Relaxed structures: Ge7C

In Ge7C, every Ge atom was replaced by Si or Sn. Each began in the structure of Ge7C, and the atoms and the lattice relaxed within its symmetry.

Ge7C (P3m1), relaxed in PBEsol (VASP):
{"group": "P3m1", "cell": {"a": 3.814, "c": 12.683}, "sites": [["C", "1a", 0, 0, 0.7151], ["Ge", "1a", 0, 0, 0.0251], ["Ge", "1a", 0, 0, 0.2178], ["Ge", "1a", 0, 0, 0.5569], ["Ge", "1c", "2/3", "1/3", 0.2905], ["Ge", "1c", "2/3", "1/3", 0.4822], ["Ge", "1c", "2/3", "1/3", 0.759], ["Ge", "1c", "2/3", "1/3", 0.9534]]}

Si7C (P3m1), relaxed in r2SCAN (VASP):
{"group": "P3m1", "cell": {"a": 3.649, "c": 12.208}, "sites": [["C", "1a", 0, 0, 0.7146], ["Si", "1a", 0, 0, 0.0254], ["Si", "1a", 0, 0, 0.218], ["Si", "1a", 0, 0, 0.5564], ["Si", "1c", "2/3", "1/3", 0.2898], ["Si", "1c", "2/3", "1/3", 0.4818], ["Si", "1c", "2/3", "1/3", 0.7605], ["Si", "1c", "2/3", "1/3", 0.9536]]}

Sn7C (P3m1), unstable to distortion according to a learned potential, relaxed in r2SCAN (VASP):
{"group": "P3m1", "cell": {"a": 4.376, "c": 14.667}, "sites": [["C", "1a", 0, 0, 0.7163], ["Sn", "1a", 0, 0, 0.0242], ["Sn", "1a", 0, 0, 0.2165], ["Sn", "1a", 0, 0, 0.5656], ["Sn", "1c", "2/3", "1/3", 0.2933], ["Sn", "1c", "2/3", "1/3", 0.4848], ["Sn", "1c", "2/3", "1/3", 0.7518], ["Sn", "1c", "2/3", "1/3", 0.9475]]}

Sn7C (P3m1), unstable to distortion according to a learned potential, relaxed in PBEsol (VASP):
{"group": "P3m1", "cell": {"a": 4.332, "c": 14.661}, "sites": [["C", "1a", 0, 0, 0.7181], ["Sn", "1a", 0, 0, 0.0245], ["Sn", "1a", 0, 0, 0.2156], ["Sn", "1a", 0, 0, 0.5685], ["Sn", "1c", "2/3", "1/3", 0.2945], ["Sn", "1c", "2/3", "1/3", 0.4851], ["Sn", "1c", "2/3", "1/3", 0.7491], ["Sn", "1c", "2/3", "1/3", 0.9446]]}

Si7C (P3m1), held on the lattice of Ge7C, relaxed in r2SCAN (VASP):
{"group": "P3m1", "cell": {"a": 3.826, "c": 12.687}, "sites": [["C", "1a", 0, 0, 0.711], ["Si", "1a", 0, 0, 0.0248], ["Si", "1a", 0, 0, 0.2198], ["Si", "1a", 0, 0, 0.5551], ["Si", "1c", "2/3", "1/3", 0.289], ["Si", "1c", "2/3", "1/3", 0.4832], ["Si", "1c", "2/3", "1/3", 0.7611], ["Si", "1c", "2/3", "1/3", 0.956]]}

Si7C (P3m1), held on the lattice of Ge7C, relaxed in PBEsol (VASP):
{"group": "P3m1", "cell": {"a": 3.814, "c": 12.684}, "sites": [["C", "1a", 0, 0, 0.712], ["Si", "1a", 0, 0, 0.0246], ["Si", "1a", 0, 0, 0.2193], ["Si", "1a", 0, 0, 0.5565], ["Si", "1c", "2/3", "1/3", 0.2896], ["Si", "1c", "2/3", "1/3", 0.4835], ["Si", "1c", "2/3", "1/3", 0.7597], ["Si", "1c", "2/3", "1/3", 0.9548]]}
